Relaxed structures: BaGa2O4

In BaGa2O4, one Ga atom in 12 was replaced by Zn, Ge or Sn. All runs used one cell of 42 atoms, in which the atoms and the lattice relaxed.

BaGa2O4 (Ama2), relaxed in PBEsol:
{"group": "Ama2", "cell": {"a": 8.827, "b": 9.272, "c": 5.338}, "sites": [["Ba", "4b", 0.25, 0.4973, 0.5033], ["Ga", "8c", 0.0528, 0.173, 0.4767], ["O", "4a", 0, 0, 0.3308], ["O", "4b", 0.25, 0.2035, 0.3734], ["O", "8c", 0.0426, 0.1736, 0.821]]}

Zn substituting for Ga in BaGa2O4 (Ama2), 1 in 12, spin-polarized, relaxed in PBEsol:
42
Lattice="8.814 -0.0276 -0.0468 -0.0282 -4.7016 8.0034 0.057 -4.6111 -7.9514" pbc="T T T"
O 0.364 -4.698 -6.223
O 4.252 -4.747 -6.203
Ga 4.067 -3.119 -5.373
O 5.102 -6.667 -3.715
O 8.434 -6.359 -3.696
O 4.655 -3.141 -3.622
O 8.498 -3.091 -3.611
O 2.285 -7.048 -3.283
Ba 2.061 -4.453 -2.856
Ba 6.608 -4.778 -2.65
O 4.178 -7.831 -0.958
O 0.383 -7.708 -0.963
O 4.252 -4.821 -0.983
O 0.065 -4.672 -0.979
O 8.508 -1.611 -0.978
O 4.863 -1.791 -0.94
O 2.218 -2.775 -0.652
O 6.643 -6.455 -0.49
Ga 8.453 -6.276 -0.165
Ga 3.96 -3.192 -0.177
Ga 0.454 -3.073 -0.155
Ba 2.21 -0.152 -0.173
Ga 4.837 -6.33 -0.116
O 8.665 -6.169 1.65
O 4.215 -3.237 1.647
O 4.66 -6.344 1.719
O 0.241 -3.135 1.671
O 6.642 -1.686 1.827
Ga 4.896 -1.702 2.434
Ga 8.388 -1.625 2.422
Ba 6.704 -4.546 2.545
Zn 0.346 -7.712 2.636
Ba 2.177 -4.798 2.58
O 2.239 -7.509 2.945
O 0.343 -4.735 4.455
O 3.713 -4.912 4.662
O 6.528 -5.458 4.978
Ga 0.545 -3.039 5.149
Ga 4.858 -6.214 5.241
Ga 8.241 -6.162 5.193
Ga 3.864 -3.13 5.155
Ba 6.567 -4.677 7.803

Ge substituting for Ga in BaGa2O4 (Ama2), 1 in 12, relaxed in PBEsol:
42
Lattice="8.828 0.0149 0.0036 -0.0045 -4.6433 8.0253 -0.011 -4.6587 -8.0343" pbc="T T T"
O 4.333 -4.644 -6.289
O 0.059 -4.622 -6.224
O 0.413 -3.004 -3.723
O 4.732 -6.224 -3.631
O 8.491 -6.219 -3.604
O 3.965 -3.01 -3.638
O 6.613 -1.968 -3.387
Ba 2.23 -4.724 -2.614
Ba 6.589 -4.64 -2.642
O 0.352 -7.725 -0.954
O 4.05 -7.693 -0.955
O 4.769 -1.596 -0.976
O 8.455 -1.606 -0.982
O -0.002 -4.662 -0.895
O 4.418 -4.646 -0.922
O 2.208 -2.773 -0.652
O 6.605 -6.544 -0.634
Ga 8.359 -6.265 -0.144
Ga 4.852 -6.25 -0.111
Ga 0.453 -3.043 -0.12
Ga 3.966 -3.039 -0.126
Ba 2.249 -0.065 -0.069
Ba 6.576 -9.27 -0.015
O 8.421 -6.343 1.74
O 4.697 -6.223 1.728
O 0.363 -3.022 1.726
O 4.111 -3.037 1.717
O 2.142 -7.375 1.975
O 6.633 -1.778 2.036
Ge 0.482 -7.691 2.524
Ga 3.923 -7.687 2.552
Ga 4.866 -1.563 2.56
Ga 8.379 -1.587 2.595
Ba 2.256 -4.607 2.704
Ba 6.571 -4.585 2.673
O 4.486 -4.62 4.43
O 8.758 -4.616 4.412
O 2.212 -2.821 4.708
Ga 4.873 -6.257 5.204
Ga 8.326 -6.224 5.204
Ga 0.45 -3.058 5.234
Ga 3.978 -3.037 5.237

Ge substituting for Ga in BaGa2O4 (Ama2), 1 in 12, relaxed in r2SCAN:
42
Lattice="8.8929 0.0115 0.0052 -0.0013 -4.6675 8.02 -0.0107 -4.6798 -8.0271" pbc="T T T"
O 4.346 -4.666 -6.267
O 0.083 -4.644 -6.198
O 0.389 -3.012 -3.737
O 4.723 -6.263 -3.634
O 8.596 -6.268 -3.605
O 4.006 -3.004 -3.646
O 6.661 -1.961 -3.359
Ba 6.641 -4.666 -2.667
Ba 2.25 -4.763 -2.626
O 0.313 -7.76 -0.961
O 4.115 -7.715 -0.961
O 4.785 -1.616 -0.989
O 8.539 -1.642 -0.997
O 0.013 -4.692 -0.872
O 4.452 -4.665 -0.905
O 6.656 -6.526 -0.588
O 2.227 -2.821 -0.595
Ga 4.891 -6.269 -0.113
Ga 8.421 -6.295 -0.145
Ga 0.459 -3.066 -0.123
Ga 4 -3.056 -0.131
Ba 2.267 -0.068 -0.104
Ba 6.631 -9.303 -0.03
O 8.509 -6.409 1.731
O 4.708 -6.269 1.718
O 0.318 -3.028 1.716
O 4.183 -3.037 1.705
O 2.157 -7.43 2.003
O 6.682 -1.711 2.098
Ge 0.498 -7.738 2.518
Ga 3.944 -7.728 2.544
Ba 6.628 -4.603 2.641
Ga 4.898 -1.558 2.558
Ga 8.445 -1.587 2.594
Ba 2.278 -4.631 2.671
O 4.541 -4.641 4.441
O 8.816 -4.649 4.422
O 2.231 -2.907 4.76
Ga 4.918 -6.285 5.191
Ga 8.385 -6.261 5.191
Ga 0.454 -3.092 5.227
Ga 4.012 -3.065 5.23
